Relaxed structures: Ag5InSn

One point defect at a time was put into Ag5InSn: In vacancy; Sn-on-In antisite. The perfect cell has 28 atoms. Its lattice was held, and the atoms relaxed.

Ag5InSn (C2/c), relaxed in r2SCAN:
{"group": "C2/c", "cell": {"a": 12.268, "b": 8.009, "c": 5.548, "beta": 99.3}, "sites": [["Ag", "4e", 0, 0.3878, 0.75], ["Ag", "8f", 0.103, 0.0593, 0.653], ["Ag", "8f", 0.1917, 0.4075, 0.5266], ["In", "4e", 0, 0.2568, 0.25], ["Sn", "4c", 0.25, 0.25, 0]]}

Ag5InSn (C2/c), relaxed in PBEsol:
{"group": "C2/c", "cell": {"a": 12.137, "b": 7.925, "c": 5.472, "beta": 99.22}, "sites": [["Ag", "4e", 0, 0.3877, 0.75], ["Ag", "8f", 0.103, 0.0594, 0.6533], ["Ag", "8f", 0.1921, 0.4079, 0.5254], ["In", "4e", 0, 0.2573, 0.25], ["Sn", "4c", 0.25, 0.25, 0]]}

A neutral In vacancy in Ag5InSn (C2/c), 28-atom cell, relaxed in r2SCAN:
27
Lattice="0 -8.0094 0 -5.2789 -4.0047 -5.4345 6.9886 -4.0047 -5.5289" pbc="T T T"
In 1.496 -13.844 -9.593
Ag 1.496 -10.988 -9.593
Ag 0.142 -8.402 -9.026
Ag -1.012 -11.405 -8.265
Ag 3.603 -12.719 -8.032
Sn -1.897 -6.105 -8.044
Ag 2.406 -7.497 -7.398
In 1.081 -10.035 -6.812
Ag 1.114 -4.895 -6.668
Ag 5.865 -11.501 -6.353
Ag -0.189 -7.46 -6.197
Ag 4.668 -8.714 -5.719
Sn -2.1 -10.11 -5.613
Ag -2.984 -7.4 -5.392
Sn 3.812 -6.013 -5.406
Ag -1.374 -4.939 -5.356
Ag 3.214 -11.23 -5.306
Ag 2.025 -8.437 -4.607
Ag -4.138 -4.398 -4.631
Ag 0.641 -3.221 -4.111
Ag -0.743 -8.437 -3.615
Ag 2.657 -4.939 -2.867
Ag -1.932 -3.221 -2.917
Sn -2.529 -6.013 -2.817
Ag 1.471 -7.46 -2.026
Ag 0.168 -4.895 -1.554
In 0.202 -2.026 -1.411

A neutral In vacancy in Ag5InSn (C2/c), 28-atom cell, relaxed in PBEsol:
27
Lattice="0 -7.9249 0 -5.2276 -3.9624 -5.3661 6.9087 -3.9624 -5.4478" pbc="T T T"
In 1.471 -13.704 -9.462
Ag 1.471 -10.886 -9.462
Ag 0.129 -8.33 -8.908
Ag -1.014 -11.275 -8.147
Sn -1.871 -6.037 -7.956
Ag 3.567 -12.572 -7.933
Ag 2.375 -7.425 -7.3
In 1.082 -9.936 -6.731
Ag 1.097 -4.846 -6.597
Ag 5.795 -11.387 -6.258
Ag -0.197 -7.381 -6.12
Ag 4.603 -8.61 -5.626
Sn -2.096 -9.999 -5.521
Ag -2.952 -7.312 -5.33
Sn 3.726 -5.945 -5.317
Ag -1.373 -4.863 -5.318
Ag 3.185 -11.106 -5.244
Ag -4.095 -4.367 -4.569
Ag 1.989 -8.362 -4.542
Ag 0.63 -3.193 -4.055
Ag -0.729 -8.362 -3.568
Ag -1.924 -3.182 -2.867
Sn -2.465 -5.945 -2.794
Ag 2.634 -4.863 -2.793
Ag 1.458 -7.381 -1.991
Ag 0.164 -4.846 -1.514
In 0.179 -2.011 -1.379

A neutral Sn-on-In antisite in Ag5InSn (C2/c), 28-atom cell, relaxed in r2SCAN:
28
Lattice="0 -8.0094 0 -5.2789 -4.0047 -5.4345 6.9886 -4.0047 -5.5289" pbc="T T T"
In 1.496 -13.974 -9.593
Ag 1.496 -11.128 -9.593
Ag 0.148 -8.501 -9.057
Ag -1.042 -11.268 -8.341
Sn -1.772 -14.011 -8.208
Ag 3.609 -12.746 -8.086
Ag 2.416 -7.542 -7.403
Ag 1.066 -12.914 -6.872
In 1.085 -10.069 -6.861
Ag 5.855 -11.547 -6.348
Ag -0.284 -7.554 -6.321
Ag 4.662 -8.741 -5.666
Ag -1.479 -4.735 -5.625
Sn 3.885 -6.008 -5.493
Ag 3.191 -11.262 -5.352
Sn -2.225 -10.007 -5.449
Ag -2.955 -7.263 -5.316
Ag 1.994 -8.482 -4.659
Ag -4.145 -4.496 -4.6
Sn 0.641 -5.949 -4.111
Ag 0.641 -3.076 -4.111
Ag -0.712 -8.482 -3.563
Ag -1.909 -3.252 -2.871
Sn -2.603 -6.008 -2.73
Ag 2.761 -4.735 -2.598
Ag 1.566 -7.554 -1.902
Ag 0.216 -4.904 -1.351
In 0.198 -2.059 -1.362

A neutral Sn-on-In antisite in Ag5InSn (C2/c), 28-atom cell, relaxed in PBEsol:
28
Lattice="0 -7.9249 0 -5.2276 -3.9624 -5.3661 6.9087 -3.9624 -5.4478" pbc="T T T"
In 1.471 -13.822 -9.462
Ag 1.471 -11.009 -9.462
Ag 0.14 -8.408 -8.935
Ag -1.049 -11.147 -8.229
Sn -1.76 -13.861 -8.099
Ag 3.571 -12.619 -7.988
Ag 2.382 -7.458 -7.294
Ag 1.049 -12.777 -6.775
In 1.06 -9.966 -6.763
Ag 5.788 -11.42 -6.265
Ag -0.285 -7.467 -6.235
Ag 4.599 -8.656 -5.57
Ag -1.474 -4.683 -5.539
Sn -2.207 -9.898 -5.378
Sn 3.872 -5.947 -5.43
Ag 3.153 -11.158 -5.283
Ag -2.917 -7.185 -5.247
Ag 1.966 -8.391 -4.591
Ag -4.106 -4.445 -4.542
Sn 0.63 -5.88 -4.055
Ag 0.63 -3.049 -4.055
Ag -0.705 -8.391 -3.519
Ag -1.892 -3.233 -2.828
Sn -2.611 -5.947 -2.681
Ag 2.735 -4.683 -2.571
Ag 1.546 -7.467 -1.875
Ag 0.212 -4.852 -1.335
In 0.201 -2.041 -1.347
